Tetragonal UAu2B2C from first principles

This crystal was modelled from UNi2B2C (I4/mmm) by replacing Ni by Au.

How was it computed?
The geometry is from PBEsol (VASP, 520 eV cutoff) under symmetry constraints. Values from the machine-learned potential MACE-MPA-0 follow a separate relaxation.

Computing times, on virtual CPUs of a shared Intel Xeon server
Method | k-points | One run
PBEsol (VASP) | 9×9×3 | 2.2 min on 8 CPUs
r2SCAN (VASP) | 9×9×3 | 21 min on 16 CPUs
MACE-MPA-0 | n/a | under 1 s on 1 CPU
One run is the wall time to compute the 12-atom cell from scratch, at fixed geometry with those k-points, plus any analysis of its bands, orbitals and charges, which differs between methods.

A machine-learned potential finds that this structure, once disturbed, distorts and gains at least 54 meV per atom. The formation energy's elemental references include diamond-cubic C. Several 5f metals to which DFT gives moments, such as δ-Pu and UAl2, really have no magnetic order. Spin-orbit coupling is strong in a 5f shell, and a method leaves it out unless its name or settings say otherwise. Spin-orbit coupling splits 5f bands by about 1 eV, so the gaps, masses and densities of states of a method without it are rough. PBEsol: Without a Hubbard U, the 5f levels lie too near the Fermi level, and PBEsol's volumes for magnetic 5f compounds are typically 4 to 5% below the measured ones. The density of states is a broadened average over interpolated bands, and can be 20% or more from the value at the Fermi level itself. Bulk UAu2B2C was computed with one antiparallel order, which can lower its symmetry. At its relaxed geometry under PBEsol, the parallel order ends within 15 meV per magnetic atom, so the true order is left open.

Where are the atoms?
data_UAu2B2C
_symmetry_space_group_name_H-M 'I4/mmm'
_symmetry_Int_Tables_number 139
_cell_length_a 3.763
_cell_length_b 3.763
_cell_length_c 11.25
_cell_angle_alpha 90
_cell_angle_beta 90
_cell_angle_gamma 90
loop_
_atom_site_label
_atom_site_fract_x
_atom_site_fract_y
_atom_site_fract_z
B1 0 0 0.3704
C1 0 0 0.5
Au1 0 0.5 0.25
U1 0 0 0

What does the calculation predict?
Formation energy (eV/atom): PBEsol gives 0.053, MACE-MPA-0 gives 0.060
Volume per atom (Å³): PBEsol gives 13.27, MACE-MPA-0 gives 13.49
Bulk modulus (GPa): MACE-MPA-0 gives 167
Density of states within 0.4 eV of E_F (states/eV per atom): PBEsol gives 1.06

It has no band gap in PBEsol, and the states at the Fermi level are mainly U f. r2SCAN in the program VASP disagrees on the density of states within 0.4 eV of E_F, giving 0.50 states/eV per atom.

What is known of its stability?
At 0 K, MACE-MPA-0 finds no imaginary vibration in a supercell of 48 atoms. In PBEsol it is unstable against its elements.